Crystal record: PbLiSeF (P4/nmm)

PbLiSeF was modelled from SrCuSeF (P4/nmm) by replacing Cu by Li, then replacing Sr by Pb.

We optimised the atoms and lattice with plane-wave PBEsol in VASP, keeping the symmetry. For comparison we relaxed it with the hybrid HSE06 (VASP) and the machine-learned potential PET-MAD-S 1.6.

Computing times, on virtual CPUs of a shared Intel Xeon server
Method | k-points | One run
PBEsol (VASP) | 7×7×3 | 73 s on 1 CPU
r2SCAN (VASP) | 7×7×3 | 3.7 min on 1 CPU
r2SCAN-L (VASP) | 7×7×3 | 3 min on 1 CPU
DD-PBE0 (VASP) | 4×4×2 | 2.2 min on 8 CPUs
HSE06 (VASP) | 4×4×2 | 2.7 min on 16 CPUs
PET-MAD-S 1.6 | n/a | under 1 s on 1 CPU
One run is the wall time to compute the 8-atom cell from scratch, at fixed geometry with those k-points, plus any analysis of its bands, orbitals and charges, which differs between methods. One run of DD-PBE0 (VASP) leaves out the run for its permittivity. Semilocal runs correct the energies, forces and stresses of HSE06 (VASP) for a coarse k-mesh, and a single run's time leaves them out.

Spin-orbit coupling is left out of the properties listed below, though the crystal holds Pb. The HSE06 k-mesh is coarse, which can put its gap about 0.05 eV off.

The crystal is tetragonal (P4/nmm). Its primitive cell in JSON:
{"lattice_angstrom": [[-4.0636, 0.0, 0.0], [0.0, -4.0636, 0.0], [0.0, 0.0, 9.039]], "species": ["F", "F", "Li", "Li", "Se", "Se", "Pb", "Pb"], "fractional": [[0.0, 0.0, 0.5], [0.5, 0.5, 0.5], [0.0, 0.0, 0.0], [0.5, 0.5, 0.0], [0.5, 0.0, 0.8293], [0.0, 0.5, 0.1707], [0.5, 0.0, 0.3346], [0.0, 0.5, 0.6654]]}

Band gap (eV): PBEsol gives 1.32, HSE06 gives 2.21
Formation energy (eV/atom): PBEsol gives −1.459, HSE06 gives −1.541, PET-MAD-S 1.6 gives −1.658
Volume per atom (Å³): PBEsol gives 18.66, HSE06 gives 19.17, PET-MAD-S 1.6 gives 19.26
Mean static permittivity: PBEsol gives 51.1
Bulk modulus (GPa): PBEsol gives 53, PET-MAD-S 1.6 gives 48

In PBEsol the gap is direct; the valence edge is mainly Se p; the conduction edge is mainly Pb p.

At 0 K, PBEsol finds no imaginary vibration at the zone centre.